Crystal record: Cd2Si2Sb3As (C2)

This crystal was built from CdSiAs2 (I-42d) by replacing 75% of the As by Sb in an ordered pattern.

How was it computed?
VASP relaxed the cell in HSE06, with PBE PAW potentials (Si, As, Cd, Sb_GW), a 450 eV cutoff, Gaussian smearing of 0.02 eV, 25% exact exchange screened at 0.2 1/Å, and energies, forces and stresses corrected to twice the k-points along each axis by r2SCAN's change. A copy was also relaxed with r2SCAN (VASP) and the machine-learned potential SevenNet-l3i5.

Computing times, on virtual CPUs of a shared Intel Xeon server
Method | k-points | One run
HSE06 (VASP) | 2×2×2 | not given
r2SCAN (VASP) | 6×6×6 | not given
GLLB-SC (GPAW) | 6×6×6 | 6.8 min on 2 CPUs
HSE12 (VASP) | 3×3×3 | not given
SevenNet-l3i5 | n/a | under 1 s on 1 CPU
One run is the wall time to compute the 8-atom cell from scratch, at fixed geometry with those k-points, plus any analysis of its bands, orbitals and charges, which differs between methods. Semilocal runs correct the energies, forces and stresses of HSE06 (VASP) and HSE12 (VASP) for a coarse k-mesh, and a single run's time leaves them out.

Spin-orbit coupling is left out of the properties listed below, though the crystal holds Sb. The HSE06 k-mesh is coarse, which can put its gap about 0.1 eV off.

Where are the atoms?
The crystal is monoclinic (C2). Its primitive cell in extended XYZ format, in Å:
8
Lattice="-3.0496 3.1317 5.8456 3.1537 -3.1317 5.9016 3.0496 3.1317 -5.8456" pbc="T T T"
Si 3.05 0.071 3.021
Si 0.13 0.071 5.817
As 1.59 1.34 4.419
Sb 4.481 1.582 1.504
Sb 1.538 1.796 -1.454
Sb -1.301 1.582 7.335
Cd 0.095 3.042 2.999
Cd 3.085 3.042 5.839

What does the calculation predict?
Band gap (eV): HSE06 gives 0.95, r2SCAN gives 0.54
Formation energy (eV/atom): HSE06 gives −0.036, r2SCAN gives −0.026, SevenNet-l3i5 gives 0.033
Volume per atom (Å³): HSE06 gives 28.52, r2SCAN gives 28.69, SevenNet-l3i5 gives 29.63
Bulk modulus (GPa): HSE06 gives 56, r2SCAN gives 55, SevenNet-l3i5 gives 43

In HSE06 the gap is direct; the valence edge is mainly Sb p; the conduction edge is mainly Sb s, Si s and Cd s. PBEsol in the program VASP disagrees on the band gap, giving 0.19 eV.

What is known of its stability?
At 0 K, PBEsol in the program VASP finds no imaginary vibration at the zone centre. Its HSE06 energy of mixing from CdSiAs2 and CdSiSb2 in the I-42d structure is +13 meV/atom.